Orthorhombic Mg3Hf2ZrNi3 from first principles

Mg3Hf2ZrNi3 was modelled from MgZrPd (P-62m) by replacing Pd by Ni, then replacing 66.7% of the Zr by Hf in an ordered pattern.

r2SCAN: meta-GGA DFT (our DFT code), gave the structure
HSE06: hybrid DFT (our DFT code), relaxed for itself
SevenNet-0: machine-learned potential, relaxed for itself

Computing times, on virtual CPUs of a shared AMD EPYC server
Method | k-points | One run
r2SCAN (our DFT code) | 6×6×10 | 2.3 min on 1 CPU
r2SCAN (GPAW) | 6×6×10 | not given
MVS (VASP) | 6×6×10 | not given
r2SCAN+rVV10 (our DFT code) | 6×6×10 | 1.9 min on 1 CPU
HSE06 (our DFT code) | 6×6×10 | 84 s on 12 CPUs
SevenNet-0 | n/a | under 1 s on 1 CPU
One run is the wall time to compute the 9-atom cell from scratch, at fixed geometry with those k-points, plus any analysis of its bands, orbitals and charges, which differs between methods.

The properties listed below are for a state with no moment on Ni. HSE06 tends to make a metal's bands too wide and its moments too large, so a GGA is often nearer to measurement. The density of states is a broadened average over interpolated bands, and can be 20% or more from the value at the Fermi level itself.

Orthorhombic, Amm2 (No. 38), with a = 3.503 Å, b = 12.326 Å, c = 7.062 Å
Mg 4d (0, 0.1248, 0.125), 2a (0, 0, 0.751)
Hf 4e (1/2, 0.2937, 0.292)
Zr 2b (1/2, 0, 0.415)
Ni 2b (1/2, 0, 0.998), 4d (0, 0.3317, 0.001)

Method | Formation energy (eV/atom) | Volume per atom (Å³) | Density of states within 0.4 eV of E_F (states/eV per atom)
r2SCAN | −0.168 | 16.94 | 0.77
HSE06 | −0.156 | 17.01 | 0.64
SevenNet-0 | −0.222 | 17.15 | n/a

It has no band gap in r2SCAN. It has none in HSE06 either.

At 0 K, SevenNet-0 finds almost no stiffness against one strain.